Computed properties of AuSn4InSb4 (P2)

The starting structure is that of AuSn4 (Ccce), with 1/2 of the Sn replaced by Sb and 1/2 of the Au replaced by In in one ordered arrangement.

PBEsol: plane-wave DFT (our DFT code), gave the structure
PET-OMat-S: machine-learned potential, relaxed for itself

Computing times, on virtual CPUs of a shared Intel Xeon server
Method | k-points | One run
PBEsol (our DFT code) | 5×5×5 | 2.8 min on 2 CPUs
r2SCAN (our DFT code) | 5×5×5 | 3 min on 1 CPU
OFR2 (VASP) | 5×5×5 | not given
HSE06 (our DFT code) | 5×5×5 | 8.9 min on 16 CPUs
PET-OMat-S | n/a | under 1 s on 1 CPU
One run is the wall time to compute the 10-atom cell from scratch, at fixed geometry with those k-points, plus any analysis of its bands, orbitals and charges, which differs between methods.

A machine-learned potential finds that this structure, once disturbed, distorts and gains at least 20 meV per atom. The density of states is a broadened average over interpolated bands, and can be 20% or more from the value at the Fermi level itself. The k-mesh alone can make changes of about 3% in the density of states, so its trend here is hardly resolved.

Property | Method and value
Formation energy (eV/atom) | PBEsol gives 0.035, PET-OMat-S gives 0.068
Volume per atom (Å³) | PBEsol gives 26.44, PET-OMat-S gives 28.00
Density of states at E_F (states/eV per atom) | PBEsol gives 0.49

It has no band gap in PBEsol, and the states at the Fermi level are mainly Sb p and Sn p. It has none in HSE06 either.

At 0 K, PET-OMat-S finds a vibration that is very soft or unstable. In PBEsol it is unstable against its elements.

The crystal is monoclinic (P2). Its primitive cell in fractional coordinates:
a, b, c = 6.589, 6.529, 6.639 Å; α, β, γ = 90°, 112.18°, 90°
In 0.5 0.4954 0
Sn 0.2667 0.3204 0.2932
Sn 0.4289 0.8475 0.2611
Sn 0.5711 0.8475 0.7389
Sn 0.7333 0.3204 0.7068
Sb 0.7877 0.1554 0.2928
Sb 0.2123 0.1554 0.7072
Sb 0.0367 0.6713 0.7325
Sb 0.9633 0.6713 0.2675
Au 0 0.0156 0